Relaxed structures: Hf2TiSSe5

In Hf2TiSSe5, a fraction x of the Ti atoms was replaced by Zr. Every composition used one cell of 18 atoms with 2 of these sites, and the atoms and the lattice relaxed.

Hf2TiSSe5 (P1), relaxed in HSE06+D3 (VASP):
18
Lattice="-6.9844 1.8248 0.0163 0.0026 7.3089 -0.0016 2.697 3.6572 -8.475" pbc="T T T"
Hf 2.665 3.657 -8.449
Hf 2.666 7.311 -8.45
Se -2.41 7.309 -8.141
Se -2.409 10.963 -8.142
Se -4.678 5.483 -5.828
Se -4.676 9.137 -5.829
Ti -2.876 7.308 -5.64
Ti -2.874 10.963 -5.641
Se -1.088 5.482 -5.44
Se -1.087 9.136 -5.441
Se -3.326 3.655 -3.105
Se -3.325 7.31 -3.106
Hf -1.447 5.482 -2.82
Hf -1.446 9.136 -2.821
Se 0.455 3.654 -2.595
Se 0.456 7.309 -2.596
S -1.742 1.828 -0.296
S -1.741 5.482 -0.296

Hf2TiSSe5 (P1), relaxed in rev-vdW-DF2 (VASP):
18
Lattice="-6.8406 1.8237 -0.0637 0.0004 7.296 -0.0004 2.5429 3.6485 -8.3884" pbc="T T T"
Hf 2.509 3.649 -8.356
Hf 2.509 7.297 -8.356
Se -2.393 7.296 -8.158
Se -2.393 10.944 -8.158
Se -4.715 5.472 -5.815
Se -4.715 9.12 -5.815
Ti -2.879 7.296 -5.634
Ti -2.879 10.944 -5.634
Se -1.063 5.472 -5.446
Se -1.063 9.12 -5.446
Se -3.356 3.648 -3.086
Se -3.355 7.296 -3.086
Hf -1.456 5.472 -2.814
Hf -1.456 9.12 -2.815
Se 0.471 3.648 -2.605
Se 0.471 7.296 -2.605
S -1.764 1.824 -0.283
S -1.764 5.472 -0.284

Hf2TiSSe5 (P1), relaxed in r2SCAN+D3(BJ) (VASP):
18
Lattice="-6.87 1.8313 -0.0581 0 7.3249 0.0001 2.5606 3.6623 -8.4203" pbc="T T T"
Hf 2.529 3.662 -8.392
Hf 2.529 7.325 -8.392
Se -2.431 7.325 -8.169
Se -2.431 10.987 -8.169
Se -4.702 5.493 -5.851
Se -4.702 9.156 -5.851
Ti -2.888 7.326 -5.651
Ti -2.888 10.988 -5.651
Se -1.094 5.493 -5.447
Se -1.094 9.156 -5.447
Se -3.333 3.662 -3.108
Se -3.333 7.325 -3.108
Hf -1.458 5.494 -2.821
Hf -1.458 9.156 -2.821
Se 0.442 3.662 -2.6
Se 0.442 7.325 -2.6
S -1.743 1.831 -0.296
S -1.743 5.494 -0.296

Hf4ZrTiS2Se10 (P1), relaxed in rev-vdW-DF2 (VASP):
18
Lattice="-6.8717 1.8429 -0.0812 0.0012 7.3761 -0.0007 2.5344 3.6893 -8.4601" pbc="T T T"
Hf 2.505 11.058 -8.452
Hf 2.5 7.385 -8.447
Se -2.437 7.375 -8.325
Se -2.439 11.064 -8.232
Se -4.791 5.468 -5.92
Se -4.792 9.287 -5.914
Zr -2.913 7.374 -5.689
Ti -2.901 11.061 -5.694
Se -1.042 5.468 -5.469
Se -1.046 9.286 -5.462
Se -3.361 3.689 -3.133
Se -3.363 7.376 -3.03
Hf -1.47 1.853 -2.819
Hf -1.462 5.524 -2.828
Se 0.454 3.688 -2.618
Se 0.447 7.376 -2.634
S -1.75 1.846 -0.289
S -1.755 5.531 -0.301

Hf2ZrSSe5 (Cm), relaxed in HSE06+D3 (VASP):
{"group": "Cm", "cell": {"a": 14.138, "b": 3.728, "c": 9.031, "beta": 107.21}, "sites": [["Hf", "2a", 0.0022, 0, 0.0017], ["Hf", "2a", 0.1667, 0.5, 0.3287], ["S", "2a", 0.1287, 0.5, 0.037], ["Se", "2a", 0.029, 0, 0.3056], ["Se", "2a", 0.1952, 0.5, 0.6344], ["Se", "2a", 0.3047, 0, 0.3568], ["Se", "2a", 0.3623, 0, 0.9717], ["Se", "2a", 0.4762, 0.5, 0.6985], ["Zr", "2a", 0.3351, 0, 0.6656]]}

Hf2ZrSSe5 (Cm), relaxed in rev-vdW-DF2 (VASP):
{"group": "Cm", "cell": {"a": 13.835, "b": 3.723, "c": 8.899, "beta": 105.78}, "sites": [["Hf", "2a", 0.3331, 0, 0.6713], ["Hf", "2a", 0.4973, 0.5, 0.999], ["S", "2a", 0.3677, 0, 0.9668], ["Se", "2a", 0.0203, 0, 0.3059], ["Se", "2a", 0.1412, 0.5, 0.024], ["Se", "2a", 0.1916, 0.5, 0.6467], ["Se", "2a", 0.3088, 0, 0.3614], ["Se", "2a", 0.4746, 0.5, 0.6908], ["Zr", "2a", 0.1652, 0.5, 0.334]]}

Hf2ZrSSe5 (Cm), relaxed in r2SCAN+D3(BJ) (VASP):
{"group": "Cm", "cell": {"a": 13.902, "b": 3.736, "c": 8.94, "beta": 105.89}, "sites": [["Hf", "2a", 0.3333, 0, 0.6715], ["Hf", "2a", 0.4975, 0.5, 0.9985], ["S", "2a", 0.3695, 0, 0.9649], ["Se", "2a", 0.0219, 0, 0.3032], ["Se", "2a", 0.1393, 0.5, 0.0258], ["Se", "2a", 0.1938, 0.5, 0.6453], ["Se", "2a", 0.307, 0, 0.3639], ["Se", "2a", 0.4727, 0.5, 0.6927], ["Zr", "2a", 0.1651, 0.5, 0.3342]]}
